Relaxed structures: BaSi4O9

In BaSi4O9, one Si atom in 8 (6-fold site) was replaced by B, Ge or Sb. All runs used one cell of 28 atoms, in which the atoms and the lattice relaxed.

B substituting for Si (6-fold site) in BaSi4O9 (P-6c2), 1 in 8, spin-polarized, relaxed in r2SCAN (VASP):
28
Lattice="6.7377 0.055 0.2025 -3.3217 5.5356 0.185 0.2918 0.476 9.4055" pbc="T T T"
B 0.246 4.141 0.772
O -0.526 2.955 1.144
O 1.628 4.08 1.299
O -0.442 5.326 1.336
Si -1.485 2.717 2.42
Si 3.18 0.568 2.539
O 4.684 1.227 2.521
O 2.061 1.762 2.545
Si 2.235 3.371 2.61
O 3.871 3.727 2.62
O -0.664 2.787 3.795
O 1.645 4.022 3.939
O -0.506 5.288 4.058
Si 0.168 3.909 4.929
Ba 3.548 5.682 5.064
O 0.834 2.456 5.695
O -1.152 3.91 6.022
O 1.054 5.024 6.097
O 3.247 3.274 6.421
Si 1.926 2.471 6.853
O 2.389 0.906 7.122
Si 4.667 3.206 7.308
O 4.953 1.545 7.446
Si 0.589 5.802 7.426
O 1.37 2.759 8.364
O 4.465 3.949 8.672
O 0.646 4.824 8.719
Ba 0.536 0.498 9.397

B substituting for Si (6-fold site) in BaSi4O9 (P-6c2), 1 in 8, spin-polarized, relaxed in PBEsol (VASP):
28
Lattice="6.7336 0.0457 0.2068 -3.3273 5.5269 0.1883 0.2954 0.4811 9.4553" pbc="T T T"
B 0.253 4.134 0.781
O -0.504 2.942 1.158
O 1.642 4.091 1.295
O -0.45 5.314 1.337
Si -1.475 2.717 2.438
O 4.691 1.213 2.533
Si 3.18 0.562 2.551
O 2.05 1.757 2.55
Si 2.236 3.373 2.621
O 3.879 3.733 2.637
O -0.658 2.764 3.826
O 1.651 4.032 3.961
O -0.527 5.274 4.081
Si 0.168 3.895 4.952
Ba 3.552 5.651 5.106
O 0.828 2.437 5.711
O -1.171 3.914 6.044
O 1.057 5.006 6.125
O 3.219 3.296 6.497
Si 1.89 2.469 6.917
O 2.369 0.885 7.14
Si 4.657 3.2 7.359
O 4.945 1.539 7.489
Si 0.573 5.786 7.458
O 1.293 2.73 8.407
O 4.498 3.958 8.735
O 0.641 4.82 8.775
Ba 0.589 0.502 9.454

Ge substituting for Si (6-fold site) in BaSi4O9 (P-6c2), 1 in 8, relaxed in r2SCAN (VASP):
{"group": "P312", "cell": {"a": 6.556, "c": 9.485}, "sites": [["Ba", "1a", 0, 0, 0], ["Ba", "1b", 0, 0, 0.5], ["Ge", "1c", "1/3", "2/3", 0], ["O", "6l", 0.099, 0.428, 0.1112], ["O", "6l", 0.1126, 0.4396, 0.3943], ["O", "6l", 0.405, 0.1449, 0.7423], ["Si", "1d", "1/3", "2/3", 0.5], ["Si", "6l", 0.4535, 0.0357, 0.2552]]}

Ge substituting for Si (6-fold site) in BaSi4O9 (P-6c2), 1 in 8, relaxed in PBEsol (VASP):
{"group": "P312", "cell": {"a": 6.546, "c": 9.523}, "sites": [["Ba", "1a", 0, 0, 0], ["Ba", "1b", 0, 0, 0.5], ["Ge", "1c", "1/3", "2/3", 0], ["O", "6l", 0.0991, 0.4251, 0.1105], ["O", "6l", 0.1127, 0.4371, 0.3949], ["O", "6l", 0.4026, 0.1427, 0.7424], ["Si", "1d", "1/3", "2/3", 0.5], ["Si", "6l", 0.4525, 0.0349, 0.2551]]}

Sb substituting for Si (6-fold site) in BaSi4O9 (P-6c2), 1 in 8, spin-polarized, relaxed in r2SCAN (VASP):
{"group": "P312", "cell": {"a": 6.663, "c": 9.721}, "sites": [["Ba", "1a", 0, 0, 0], ["Ba", "1b", 0, 0, 0.5], ["O", "6l", 0.0735, 0.4052, 0.1216], ["O", "6l", 0.1175, 0.4397, 0.397], ["O", "6l", 0.4116, 0.1431, 0.7243], ["Sb", "1c", "1/3", "2/3", 0], ["Si", "1d", "1/3", "2/3", 0.5], ["Si", "6l", 0.4514, 0.0433, 0.2674]]}

Sb substituting for Si (6-fold site) in BaSi4O9 (P-6c2), 1 in 8, spin-polarized, relaxed in PBEsol (VASP):
{"group": "P312", "cell": {"a": 6.653, "c": 9.757}, "sites": [["Ba", "1a", 0, 0, 0], ["Ba", "1b", 0, 0, 0.5], ["O", "6l", 0.0739, 0.4014, 0.1209], ["O", "6l", 0.1177, 0.4371, 0.3975], ["O", "6l", 0.4094, 0.1406, 0.7247], ["Sb", "1c", "1/3", "2/3", 0], ["Si", "1d", "1/3", "2/3", 0.5], ["Si", "6l", 0.4499, 0.0426, 0.2669]]}
